Relaxed structures: GeSiN2O

One point defect at a time was put into GeSiN2O: N vacancy (next to 1 Ge and 2 Si); Ge-on-Si antisite. The perfect cell has 30 atoms. Its lattice was held, and the atoms relaxed.

A neutral N vacancy (next to 1 Ge and 2 Si) in GeSiN2O (Cm), 30-atom cell, spin-polarized, relaxed in PBEsol (Quantum ESPRESSO):
29
Lattice="-5.3794 -0.0384 -4.9943 -2.3671 4.8308 4.9943 2.9428 4.7568 -4.9946" pbc="T T T"
N -0.452 4.436 -6.962
N -3.645 6.31 -6.875
Ge -3.843 7.974 -6.19
Ge -1.542 3.23 -6.106
O -3.262 3.56 -6.104
Ge 1.125 4.843 -6.123
Ge -4.332 4.961 -5.716
N -3.334 8.009 -4.421
N -0.984 3.149 -4.339
N 0.942 5.161 -4.33
O -4.778 0.981 -3.968
O -1.631 5.798 -3.92
Si -3.109 6.446 -3.72
Si -0.511 4.636 -3.563
Si 2.028 6.263 -3.576
N -5.754 4.455 -2.084
N -3.632 6.476 -2.061
N -1.176 1.569 -1.983
N -0.383 4.424 -1.87
O -3.181 3.555 -1.504
O -0.184 8.308 -1.454
Ge -1.483 3.17 -1.158
Ge -4.216 4.955 -1.221
N -4.473 5.374 0.563
N -1.166 3.06 0.659
O -1.809 5.746 0.894
Si -0.677 4.613 1.218
Si -5.917 4.78 1.329
Si -3.272 6.386 1.312

A neutral Ge-on-Si antisite in GeSiN2O (Cm), 30-atom cell, relaxed in PBEsol (Quantum ESPRESSO):
30
Lattice="-5.3794 -0.0384 -4.9943 -2.3671 4.8308 4.9943 2.9428 4.7568 -4.9946" pbc="T T T"
N -0.455 4.436 -6.934
N -3.568 6.357 -6.929
O -3.212 3.475 -6.428
Ge -1.497 3.166 -6.136
Ge -4.225 4.877 -6.086
Ge 1.139 4.867 -6.144
Ge -3.889 7.969 -6.121
N -1.053 3.092 -4.369
N 0.964 5.291 -4.375
N -4.485 5.289 -4.322
N -3.473 7.963 -4.333
O -1.841 5.842 -4.123
O -4.728 0.986 -4
Ge -0.591 4.702 -3.628
Si -3.308 6.372 -3.646
N -1.143 1.609 -1.951
N -5.793 4.476 -1.935
N -3.544 6.391 -1.946
N -0.467 4.517 -1.836
O -0.215 8.293 -1.475
O -3.183 3.495 -1.42
Ge -1.475 3.194 -1.094
Ge -4.209 4.899 -1.126
N -0.987 3.178 0.672
N -4.447 5.287 0.653
O -1.795 5.749 0.976
Si -3.266 6.359 1.346
Si -0.831 1.599 1.367
Si -5.933 4.727 1.356
Si -0.58 4.724 1.36
